Crystal record: InBSb2 (R3)

This crystal was derived from AlBN2 (R3; itself made from BN by substitution) by replacing Al by Sc, then replacing Sc by In, then replacing N by Sb.

The geometry is from PBE+D3(BJ) (VASP, 520 eV cutoff) under symmetry constraints.

Computing times, on virtual CPUs of a shared server
Method | k-points | One run
PBE+D3(BJ) (VASP) | 6×6×6 | 3.7 min on 4 CPUs
r2SCAN+D3(BJ) (VASP) | 6×6×6 | 5.1 min on 6 CPUs
HSE06+D3(BJ) (VASP) | 3×3×3 | 10 min on 8 CPUs
One run is the wall time to compute the 12-atom cell from scratch, at fixed geometry with those k-points, plus any analysis of its bands, orbitals and charges, which differs between methods.

An atom moved by 1.7 Å as the cell relaxed, so its bonds may not be those that it was built with. The cell's proportions changed by 27% as it relaxed. The density of states is a broadened average over interpolated bands, and can be 20% or more from the value at the Fermi level itself.

{"space_group": "R3 (No. 146, hexagonal axes)", "abc_angstrom": [6.945, 6.945, 20.928], "angles": [90, 90, 120], "sites": [["B", "3a", 0, 0, 0.9015], ["B", "3a", 0, 0, 0.4309], ["B", "3a", 0, 0, 0.2339], ["Sb", "9b", 0.3329, 0.0469, 0.269], ["Sb", "9b", 0.3315, 0.3683, 0.0552], ["In", "3a", 0, 0, 0.7931], ["In", "3a", 0, 0, 0.5419], ["In", "3a", 0, 0, 0.1262]]}

Property | PBE+D3(BJ)
Formation energy (eV/atom) | 0.387
Volume per atom (Å³) | 24.28
Density of states within 0.4 eV of E_F (states/eV per atom) | 0.42

It has no band gap in PBE+D3(BJ).

In PBE+D3(BJ) it is unstable against its elements.